Relaxed structures: Mg5RhAg

In Mg5RhAg, one Rh atom in 4 was replaced by Ni, Ru or Pd. All runs used one cell of 28 atoms, in which the atoms and the lattice relaxed.

Mg5RhAg (P4/mmm), relaxed in BEEF-vdW (VASP):
{"group": "P4/mmm", "cell": {"a": 4.631, "c": 6.657}, "sites": [["Ag", "1c", 0.5, 0.5, 0], ["Mg", "1a", 0, 0, 0], ["Mg", "4i", 0, 0.5, 0.2858], ["Rh", "1b", 0, 0, 0.5]]}

Mg5RhAg (P4/mmm), relaxed in r2SCAN+rVV10 (our DFT code):
{"group": "P4/mmm", "cell": {"a": 4.557, "c": 6.56}, "sites": [["Ag", "1c", 0.5, 0.5, 0], ["Mg", "1a", 0, 0, 0], ["Mg", "4i", 0, 0.5, 0.2855], ["Rh", "1b", 0, 0, 0.5]]}

Ni substituting for Rh in Mg5RhAg (P4/mmm), 1 in 4, relaxed in r2SCAN (our DFT code):
{"group": "I4/mmm", "cell": {"a": 9.064, "c": 13.333}, "sites": [["Ag", "8f", 0.25, 0.25, 0.25], ["Mg", "4d", 0, 0.5, 0.25], ["Mg", "4e", 0, 0, 0.253], ["Mg", "16n", 0, 0.2483, 0.1064], ["Mg", "16n", 0, 0.2507, 0.3938], ["Ni", "2a", 0, 0, 0], ["Rh", "2b", 0, 0, 0.5], ["Rh", "4c", 0, 0.5, 0]]}

Ni substituting for Rh in Mg5RhAg (P4/mmm), 1 in 4, relaxed in PBEsol (our DFT code):
{"group": "I4/mmm", "cell": {"a": 8.984, "c": 13.428}, "sites": [["Ag", "8f", 0.25, 0.25, 0.25], ["Mg", "4d", 0, 0.5, 0.25], ["Mg", "4e", 0, 0, 0.2532], ["Mg", "16n", 0, 0.2482, 0.1059], ["Mg", "16n", 0, 0.2508, 0.3944], ["Ni", "2a", 0, 0, 0], ["Rh", "2b", 0, 0, 0.5], ["Rh", "4c", 0, 0.5, 0]]}

Ni substituting for Rh in Mg5RhAg (P4/mmm), 1 in 4, relaxed in BEEF-vdW (VASP):
{"group": "I4/mmm", "cell": {"a": 9.173, "c": 13.526}, "sites": [["Ag", "8f", 0.25, 0.25, 0.25], ["Mg", "4d", 0, 0.5, 0.25], ["Mg", "4e", 0, 0, 0.2534], ["Mg", "16n", 0, 0.2479, 0.1063], ["Mg", "16n", 0, 0.2509, 0.3941], ["Ni", "2a", 0, 0, 0], ["Rh", "2b", 0, 0, 0.5], ["Rh", "4c", 0, 0.5, 0]]}

Ni substituting for Rh in Mg5RhAg (P4/mmm), 1 in 4, relaxed in r2SCAN+rVV10 (our DFT code):
{"group": "I4/mmm", "cell": {"a": 9.038, "c": 13.292}, "sites": [["Ag", "8f", 0.25, 0.25, 0.25], ["Mg", "4d", 0, 0.5, 0.25], ["Mg", "4e", 0, 0, 0.2529], ["Mg", "16n", 0, 0.2482, 0.1065], ["Mg", "16n", 0, 0.2507, 0.3937], ["Ni", "2a", 0, 0, 0], ["Rh", "2b", 0, 0, 0.5], ["Rh", "4c", 0, 0.5, 0]]}

Ni substituting for Rh in Mg5RhAg (P4/mmm), 1 in 4, relaxed in HSE06 (our DFT code):
{"group": "I4/mmm", "cell": {"a": 9.062, "c": 13.502}, "sites": [["Ag", "8f", 0.25, 0.25, 0.25], ["Mg", "4d", 0, 0.5, 0.25], ["Mg", "4e", 0, 0, 0.2535], ["Mg", "16n", 0, 0.2486, 0.105], ["Mg", "16n", 0, 0.2509, 0.3956], ["Ni", "2a", 0, 0, 0], ["Rh", "2b", 0, 0, 0.5], ["Rh", "4c", 0, 0.5, 0]]}

Ru substituting for Rh in Mg5RhAg (P4/mmm), 1 in 4, relaxed in r2SCAN (our DFT code):
{"group": "I4/mmm", "cell": {"a": 9.166, "c": 13.109}, "sites": [["Ag", "8f", 0.25, 0.25, 0.25], ["Mg", "4d", 0, 0.5, 0.25], ["Mg", "4e", 0, 0, 0.2471], ["Mg", "16n", 0, 0.2496, 0.3927], ["Mg", "16n", 0, 0.2502, 0.1066], ["Rh", "2b", 0, 0, 0.5], ["Rh", "4c", 0, 0.5, 0], ["Ru", "2a", 0, 0, 0]]}

Ru substituting for Rh in Mg5RhAg (P4/mmm), 1 in 4, relaxed in PBEsol (our DFT code):
{"group": "I4/mmm", "cell": {"a": 9.122, "c": 13.096}, "sites": [["Ag", "8f", 0.25, 0.25, 0.25], ["Mg", "4d", 0, 0.5, 0.25], ["Mg", "4e", 0, 0, 0.247], ["Mg", "16n", 0, 0.2496, 0.3928], ["Mg", "16n", 0, 0.2503, 0.1065], ["Rh", "2b", 0, 0, 0.5], ["Rh", "4c", 0, 0.5, 0], ["Ru", "2a", 0, 0, 0]]}

Ru substituting for Rh in Mg5RhAg (P4/mmm), 1 in 4, relaxed in BEEF-vdW (VASP):
{"group": "I4/mmm", "cell": {"a": 9.289, "c": 13.248}, "sites": [["Ag", "8f", 0.25, 0.25, 0.25], ["Mg", "4d", 0, 0.5, 0.25], ["Mg", "4e", 0, 0, 0.2468], ["Mg", "16n", 0, 0.2495, 0.3926], ["Mg", "16n", 0, 0.25, 0.1066], ["Rh", "2b", 0, 0, 0.5], ["Rh", "4c", 0, 0.5, 0], ["Ru", "2a", 0, 0, 0]]}

Ru substituting for Rh in Mg5RhAg (P4/mmm), 1 in 4, relaxed in r2SCAN+rVV10 (our DFT code):
{"group": "I4/mmm", "cell": {"a": 9.137, "c": 13.074}, "sites": [["Ag", "8f", 0.25, 0.25, 0.25], ["Mg", "4d", 0, 0.5, 0.25], ["Mg", "4e", 0, 0, 0.2472], ["Mg", "16n", 0, 0.2496, 0.3926], ["Mg", "16n", 0, 0.2502, 0.1068], ["Rh", "2b", 0, 0, 0.5], ["Rh", "4c", 0, 0.5, 0], ["Ru", "2a", 0, 0, 0]]}

Ru substituting for Rh in Mg5RhAg (P4/mmm), 1 in 4, relaxed in HSE06 (our DFT code):
{"group": "I4/mmm", "cell": {"a": 9.183, "c": 13.187}, "sites": [["Ag", "8f", 0.25, 0.25, 0.25], ["Mg", "4d", 0, 0.5, 0.25], ["Mg", "4e", 0, 0, 0.2466], ["Mg", "16n", 0, 0.2495, 0.3939], ["Mg", "16n", 0, 0.2498, 0.1052], ["Rh", "2b", 0, 0, 0.5], ["Rh", "4c", 0, 0.5, 0], ["Ru", "2a", 0, 0, 0]]}

Pd substituting for Rh in Mg5RhAg (P4/mmm), 1 in 4, relaxed in r2SCAN (our DFT code):
{"group": "I4/mmm", "cell": {"a": 9.137, "c": 13.247}, "sites": [["Ag", "8f", 0.25, 0.25, 0.25], ["Mg", "4d", 0, 0.5, 0.25], ["Mg", "4e", 0, 0, 0.2526], ["Mg", "16n", 0, 0.2504, 0.3934], ["Mg", "16n", 0, 0.2522, 0.1084], ["Pd", "2a", 0, 0, 0], ["Rh", "2b", 0, 0, 0.5], ["Rh", "4c", 0, 0.5, 0]]}

Pd substituting for Rh in Mg5RhAg (P4/mmm), 1 in 4, relaxed in PBEsol (our DFT code):
{"group": "I4/mmm", "cell": {"a": 9.048, "c": 13.366}, "sites": [["Ag", "8f", 0.25, 0.25, 0.25], ["Mg", "4d", 0, 0.5, 0.25], ["Mg", "4e", 0, 0, 0.2527], ["Mg", "16n", 0, 0.2504, 0.3941], ["Mg", "16n", 0, 0.2521, 0.1077], ["Pd", "2a", 0, 0, 0], ["Rh", "2b", 0, 0, 0.5], ["Rh", "4c", 0, 0.5, 0]]}

Pd substituting for Rh in Mg5RhAg (P4/mmm), 1 in 4, relaxed in BEEF-vdW (VASP):
{"group": "I4/mmm", "cell": {"a": 9.257, "c": 13.415}, "sites": [["Ag", "8f", 0.25, 0.25, 0.25], ["Mg", "4d", 0, 0.5, 0.25], ["Mg", "4e", 0, 0, 0.2529], ["Mg", "16n", 0, 0.2504, 0.3935], ["Mg", "16n", 0, 0.2524, 0.1084], ["Pd", "2a", 0, 0, 0], ["Rh", "2b", 0, 0, 0.5], ["Rh", "4c", 0, 0.5, 0]]}

Pd substituting for Rh in Mg5RhAg (P4/mmm), 1 in 4, relaxed in r2SCAN+rVV10 (our DFT code):
{"group": "I4/mmm", "cell": {"a": 9.107, "c": 13.212}, "sites": [["Ag", "8f", 0.25, 0.25, 0.25], ["Mg", "4d", 0, 0.5, 0.25], ["Mg", "4e", 0, 0, 0.2526], ["Mg", "16n", 0, 0.2504, 0.3933], ["Mg", "16n", 0, 0.2521, 0.1085], ["Pd", "2a", 0, 0, 0], ["Rh", "2b", 0, 0, 0.5], ["Rh", "4c", 0, 0.5, 0]]}

Pd substituting for Rh in Mg5RhAg (P4/mmm), 1 in 4, relaxed in HSE06 (our DFT code):
{"group": "I4/mmm", "cell": {"a": 9.166, "c": 13.326}, "sites": [["Ag", "8f", 0.25, 0.25, 0.25], ["Mg", "4d", 0, 0.5, 0.25], ["Mg", "4e", 0, 0, 0.2529], ["Mg", "16n", 0, 0.2504, 0.3948], ["Mg", "16n", 0, 0.2529, 0.1072], ["Pd", "2a", 0, 0, 0], ["Rh", "2b", 0, 0, 0.5], ["Rh", "4c", 0, 0.5, 0]]}
